Relaxed structures: HfB2

In HfB2, a fraction x of the Hf atoms was replaced by Nb. Every composition used one cell of 12 atoms with 4 of these sites, and the atoms and the lattice relaxed.

Hf3NbB8 (P6/mmm), relaxed in PBE (ABINIT):
{"group": "P6/mmm", "cell": {"a": 6.262, "c": 3.456}, "sites": [["B", "2d", "1/3", "2/3", 0.5], ["B", "6m", 0.1658, 0.3316, 0.5], ["Hf", "3f", 0, 0.5, 0], ["Nb", "1a", 0, 0, 0]]}

HfNbB4 (Pmmm), relaxed in PBEsol (VASP):
{"group": "Pmmm", "cell": {"a": 3.109, "b": 3.365, "c": 5.387}, "sites": [["B", "2r", 0, 0.5, 0.3321], ["B", "2t", 0.5, 0.5, 0.1655], ["Hf", "1d", 0.5, 0, 0.5], ["Nb", "1a", 0, 0, 0]]}

HfNbB4 (Pmmm), relaxed in PBE (ABINIT):
{"group": "Pmmm", "cell": {"a": 3.124, "b": 3.409, "c": 5.413}, "sites": [["B", "2r", 0, 0.5, 0.332], ["B", "2t", 0.5, 0.5, 0.1653], ["Hf", "1d", 0.5, 0, 0.5], ["Nb", "1a", 0, 0, 0]]}

HfNb3B8 (P6/mmm), relaxed in PBE (ABINIT):
{"group": "P6/mmm", "cell": {"a": 6.236, "c": 3.364}, "sites": [["B", "2d", "1/3", "2/3", 0.5], ["B", "6m", 0.1673, 0.3346, 0.5], ["Hf", "1a", 0, 0, 0], ["Nb", "3f", 0, 0.5, 0]]}
